Relaxed structures: NbPbS2

In NbPbS2, every Nb atom was replaced by Sb or Ta. Each began in the structure of NbPbS2, and the atoms and the lattice relaxed within its symmetry.

NbPbS2 (P63/mmc), relaxed in LDA (our DFT code):
{"group": "P6_3/mmc", "cell": {"a": 3.313, "c": 17.549}, "sites": [["Nb", "2c", "1/3", "2/3", 0.25], ["Pb", "2a", 0, 0, 0], ["S", "4e", 0, 0, 0.1628]]}

NbPbS2 (P63/mmc), relaxed in PBE (CP2K):
{"group": "P6_3/mmc", "cell": {"a": 3.404, "c": 17.987}, "sites": [["Nb", "2c", "1/3", "2/3", 0.25], ["Pb", "2a", 0, 0, 0], ["S", "4e", 0, 0, 0.1642]]}

SbPbS2 (P63/mmc), unstable to distortion according to a learned potential, relaxed in LDA (our DFT code):
{"group": "P6_3/mmc", "cell": {"a": 3.628, "c": 17.936}, "sites": [["Pb", "2a", 0, 0, 0], ["S", "4e", 0, 0, 0.1549], ["Sb", "2c", "1/3", "2/3", 0.25]]}

SbPbS2 (P63/mmc), unstable to distortion according to a learned potential, relaxed in PBE (CP2K):
{"group": "P6_3/mmc", "cell": {"a": 3.811, "c": 18.211}, "sites": [["Pb", "2a", 0, 0, 0], ["S", "4e", 0, 0, 0.157], ["Sb", "2c", "1/3", "2/3", 0.25]]}

TaPbS2 (P63/mmc), relaxed in LDA (our DFT code):
{"group": "P6_3/mmc", "cell": {"a": 3.299, "c": 17.621}, "sites": [["Pb", "2a", 0, 0, 0], ["S", "4e", 0, 0, 0.1629], ["Ta", "2c", "1/3", "2/3", 0.25]]}
